Ca2ScCoO5 (Ima2)

The starting structure is that of Sr2ScGaO5 (Ima2), with Ga replaced by Co, and Sr replaced by Ca.

VASP relaxed the atoms and the lattice in PBE+U, with PBE PAW potentials (O, Ca_pv, Sc_sv, Co), a 520 eV cutoff, Gaussian smearing of 0.05 eV, U = 3.32 eV on Co d and 4×4×4 k-points along the computed cell's own vectors. r2SCAN was run once at that geometry, with no U, from the same starting spins. The spins are collinear and spin–orbit coupling is left out, so no moment has an orbital part. An atom's moment is the part within a sphere round it, so the atoms' moments needn't add up to the cell's. In a test, such moments on V to Ni lay typically 0.2 to 0.4 μB from measured ordered moments. In a test, a search of spin orders like the one below ended with antiparallel spins for three in four known antiferromagnets, and with parallel ones for seven in eight ferromagnets.

Computing times, on virtual CPUs of a shared Intel Xeon server
Method | k-points | Work | Runs | Total CPU time
PBE+U (VASP) | 4×4×4 | 1 cell of 18 atoms, relaxed | 18 | 5.3 h
r2SCAN (VASP) | 4×4×4 | 1 cell of 18 atoms, fixed geometry | 1 | 48 min
A total includes any relaxation, mostly from another method's geometry, and further runs for band edges, spin states, other properties or references, whose cells and meshes can differ.

The PBE+U formation energy is against the pure elements, each relaxed by the same method but with no U on Co. It includes the fitted corrections of Wang et al. (2021) that the Materials Project uses: −0.687 eV for each O and −1.638 eV for each Co. In a test on known compounds, such values lay typically 0.05 eV per atom from measured enthalpies, and over 0.18 in one case of ten. It doesn't show whether the crystal is stable against other compounds.

Property | Method and value
Net spin moment of the 18-atom cell | PBE+U gives 0.00 μB, r2SCAN gives 0.00 μB
Formation energy | PBE+U gives −2.931 eV/atom
Volume | PBE+U gives 13.32 Å³ per atom

In PBE+U the state given has antiparallel spins that cancel, and a gap at the computed k-points. Its spins started with sizes of 4 μB on Co. The crystal was first relaxed from a start with parallel spins, and one other pattern of signs was then tried at that geometry. That lay 34 meV per atom of Co below the first state, so it was relaxed in its turn and is the one given. The first had parallel spins, with a net moment of 8.00 μB for this cell. An order that wasn't tried may lie lower. The relaxation kept the symmetry of the atoms and their starting spins. Any distortions of under 0.02 Å were then averaged out.

The crystal is orthorhombic (Ima2). Its 18-atom cell in fractional coordinates:
a, b, c = 5.654, 5.759, 8.394 Å; α, β, γ = 69.94°, 70.32°, 90°
O 0.2766 0.7794 0.9502
O 0.2268 0.2206 0.0498
O 0.7268 0.2297 0.0498
O 0.7766 0.7703 0.9502
O 0.3219 0.4497 0.2872
O 0.6091 0.5503 0.7128
O 0.1091 0.237 0.7128
O 0.8219 0.763 0.2872
O 0.6158 0.1005 0.5
O 0.1158 0.8995 0.5
Ca 0.8983 0.3916 0.2289
Ca 0.1272 0.6084 0.7711
Ca 0.6272 0.1206 0.7711
Ca 0.3983 0.8794 0.2289
Sc 0.4996 0.5 0
Sc 0.9996 0 0
Co 0.7803 0.7978 0.5
Co 0.2803 0.2022 0.5

Spin moments in μB, in the same order of atoms:
PBE+U: 0.00 0.00 0.00 0.00 −0.24 0.24 −0.24 0.24 0.01 −0.01 0.01 −0.01 0.01 −0.01 0.00 0.00 2.95 −2.95
r2SCAN: 0.00 0.00 0.00 0.00 −0.27 0.27 −0.27 0.27 0.01 −0.01 0.01 −0.01 0.01 −0.01 0.00 0.00 2.89 −2.89